Crystal record: GeBeSeTe (P-6m2)

This crystal was derived from SnZnSeTe (P-6m2; itself made from GaSe by substitution) by replacing Sn by Ge, then replacing Zn by Be.

Structure relaxed by rev-vdW-DF2 in the program VASP.

Computing times, on virtual CPUs of a shared server
Method | k-points | Work | Runs | Total CPU time
rev-vdW-DF2 (VASP) | 11×11×3 | 5 cells of 8 atoms, relaxed | 38 | 4.6 h
SCAN (VASP) | 11×11×3 | 5 cells of 8 atoms, fixed geometry | 20 | 2.4 h
This crystal was computed as one of a series. A total includes any relaxation, mostly from another method's geometry, and further runs for band edges, spin states, other properties or references, whose cells and meshes can differ.

An atom moved by 1.2 Å as the cell relaxed, so its bonds may not be those that it was built with. A machine-learned potential finds that this structure, once disturbed, distorts and gains at least 44 meV per atom. The density of states is a broadened average over interpolated bands, and can be 20% or more from the value at the Fermi level itself.

The crystal is hexagonal (P-6m2). Its primitive cell in POSCAR format:
GeBeSeTe
1.0
3.9005 0 0
-1.9503 3.378 0
0 0 16.1895
Be Se Ge Te
2 2 2 2
Direct
0 0 0.8367
0 0 0.1633
0 0 0.3103
0 0 0.6897
0.3333 0.6667 0.395
0.3333 0.6667 0.605
0.3333 0.6667 0.8812
0.3333 0.6667 0.1188

Method | Formation energy (eV/atom) | Volume per atom (Å³) | Density of states at E_F (states/eV per atom)
rev-vdW-DF2 | −0.138 | 26.66 | 0.20

It has no band gap in rev-vdW-DF2.